Relaxed structures: Mo

A uniaxial stress strained pure Mo along [001]. Positive strain is tensile. The atoms and the rest of the lattice relaxed, so that the only stress is the imposed one.

Mo (Im-3m), -3% uniaxial strain along [001], relaxed in r2SCAN (our DFT code):
{"group": "I4/mmm", "cell": {"a": 3.175, "c": 3.056}, "sites": [["Mo", "2a", 0, 0, 0]]}

Mo (Im-3m), -3% uniaxial strain along [001], relaxed in PBEsol (our DFT code):
{"group": "I4/mmm", "cell": {"a": 3.155, "c": 3.035}, "sites": [["Mo", "2a", 0, 0, 0]]}

Mo (Im-3m), -3% uniaxial strain along [001], relaxed in AM05 (VASP):
{"group": "I4/mmm", "cell": {"a": 3.149, "c": 3.029}, "sites": [["Mo", "2a", 0, 0, 0]]}

Mo (Im-3m), -3% uniaxial strain along [001], relaxed in LAK (VASP):
{"group": "I4/mmm", "cell": {"a": 3.221, "c": 3.1}, "sites": [["Mo", "2a", 0, 0, 0]]}

Mo (Im-3m), -1.5% uniaxial strain along [001], relaxed in r2SCAN (our DFT code):
{"group": "I4/mmm", "cell": {"a": 3.162, "c": 3.103}, "sites": [["Mo", "2a", 0, 0, 0]]}

Mo (Im-3m), -1.5% uniaxial strain along [001], relaxed in PBEsol (our DFT code):
{"group": "I4/mmm", "cell": {"a": 3.141, "c": 3.082}, "sites": [["Mo", "2a", 0, 0, 0]]}

Mo (Im-3m), -1.5% uniaxial strain along [001], relaxed in AM05 (VASP):
{"group": "I4/mmm", "cell": {"a": 3.135, "c": 3.076}, "sites": [["Mo", "2a", 0, 0, 0]]}

Mo (Im-3m), -1.5% uniaxial strain along [001], relaxed in LAK (VASP):
{"group": "I4/mmm", "cell": {"a": 3.207, "c": 3.148}, "sites": [["Mo", "2a", 0, 0, 0]]}

Mo (Im-3m), +1.5% uniaxial strain along [001], relaxed in r2SCAN (our DFT code):
{"group": "I4/mmm", "cell": {"a": 3.139, "c": 3.198}, "sites": [["Mo", "2a", 0, 0, 0]]}

Mo (Im-3m), +1.5% uniaxial strain along [001], relaxed in PBEsol (our DFT code):
{"group": "I4/mmm", "cell": {"a": 3.118, "c": 3.176}, "sites": [["Mo", "2a", 0, 0, 0]]}

Mo (Im-3m), +1.5% uniaxial strain along [001], relaxed in AM05 (VASP):
{"group": "I4/mmm", "cell": {"a": 3.112, "c": 3.17}, "sites": [["Mo", "2a", 0, 0, 0]]}

Mo (Im-3m), +1.5% uniaxial strain along [001], relaxed in LAK (VASP):
{"group": "I4/mmm", "cell": {"a": 3.185, "c": 3.244}, "sites": [["Mo", "2a", 0, 0, 0]]}

Mo (Im-3m), +3% uniaxial strain along [001], relaxed in r2SCAN (our DFT code):
{"group": "I4/mmm", "cell": {"a": 3.128, "c": 3.245}, "sites": [["Mo", "2a", 0, 0, 0]]}

Mo (Im-3m), +3% uniaxial strain along [001], relaxed in PBEsol (our DFT code):
{"group": "I4/mmm", "cell": {"a": 3.107, "c": 3.223}, "sites": [["Mo", "2a", 0, 0, 0]]}

Mo (Im-3m), +3% uniaxial strain along [001], relaxed in AM05 (VASP):
{"group": "I4/mmm", "cell": {"a": 3.101, "c": 3.217}, "sites": [["Mo", "2a", 0, 0, 0]]}

Mo (Im-3m), +3% uniaxial strain along [001], relaxed in r2SCAN-L (VASP):
{"group": "I4/mmm", "cell": {"a": 3.139, "c": 3.257}, "sites": [["Mo", "2a", 0, 0, 0]]}

Mo (Im-3m), +3% uniaxial strain along [001], relaxed in LAK (VASP):
{"group": "I4/mmm", "cell": {"a": 3.175, "c": 3.292}, "sites": [["Mo", "2a", 0, 0, 0]]}

Mo (Im-3m), +3% uniaxial strain along [001], other dimensions held, relaxed in r2SCAN (our DFT code):
{"group": "I4/mmm", "cell": {"a": 3.15, "c": 3.245}, "sites": [["Mo", "2a", 0, 0, 0]]}

Mo (Im-3m), +3% uniaxial strain along [001], other dimensions held, relaxed in PBEsol (our DFT code):
{"group": "I4/mmm", "cell": {"a": 3.129, "c": 3.223}, "sites": [["Mo", "2a", 0, 0, 0]]}

Mo (Im-3m), +3% uniaxial strain along [001], other dimensions held, relaxed in AM05 (VASP):
{"group": "I4/mmm", "cell": {"a": 3.123, "c": 3.217}, "sites": [["Mo", "2a", 0, 0, 0]]}

Mo (Im-3m), +3% uniaxial strain along [001], other dimensions held, relaxed in LAK (VASP):
{"group": "I4/mmm", "cell": {"a": 3.196, "c": 3.292}, "sites": [["Mo", "2a", 0, 0, 0]]}
